Relaxed structures: Pt2Al3

In Pt2Al3, every Pt atom was replaced by Ni, Cu or Pd. Each began in the structure of Pt2Al3, and the atoms and the lattice relaxed within its symmetry.

Pt2Al3 (P-3m1), relaxed in AM05 (Quantum ESPRESSO):
{"group": "P-3m1", "cell": {"a": 4.2, "c": 5.181}, "sites": [["Al", "1a", 0, 0, 0], ["Al", "2d", "1/3", "2/3", 0.6465], ["Pt", "2d", "1/3", "2/3", 0.1639]]}

Pt2Al3 (P-3m1), relaxed in rSCAN (VASP):
{"group": "P-3m1", "cell": {"a": 4.205, "c": 5.198}, "sites": [["Al", "1a", 0, 0, 0], ["Al", "2d", "1/3", "2/3", 0.6469], ["Pt", "2d", "1/3", "2/3", 0.1668]]}

Pt2Al3 (P-3m1), relaxed in PBE (SIESTA):
{"group": "P-3m1", "cell": {"a": 4.258, "c": 5.257}, "sites": [["Al", "1a", 0, 0, 0], ["Al", "2d", "1/3", "2/3", 0.6469], ["Pt", "2d", "1/3", "2/3", 0.1659]]}

Pd2Al3 (P-3m1), relaxed in rSCAN (VASP):
{"group": "P-3m1", "cell": {"a": 4.209, "c": 5.176}, "sites": [["Al", "1a", 0, 0, 0], ["Al", "2d", "1/3", "2/3", 0.6453], ["Pd", "2d", "1/3", "2/3", 0.1572]]}

Pd2Al3 (P-3m1), relaxed in PBE (SIESTA):
{"group": "P-3m1", "cell": {"a": 4.258, "c": 5.235}, "sites": [["Al", "1a", 0, 0, 0], ["Al", "2d", "1/3", "2/3", 0.6446], ["Pd", "2d", "1/3", "2/3", 0.1563]]}

Ni2Al3 (P-3m1), held on the lattice of Pt2Al3, relaxed in r2SCAN (VASP):
{"group": "P-3m1", "cell": {"a": 4.206, "c": 5.194}, "sites": [["Al", "1a", 0, 0, 0], ["Al", "2d", "1/3", "2/3", 0.654], ["Ni", "2d", "1/3", "2/3", 0.1436]]}
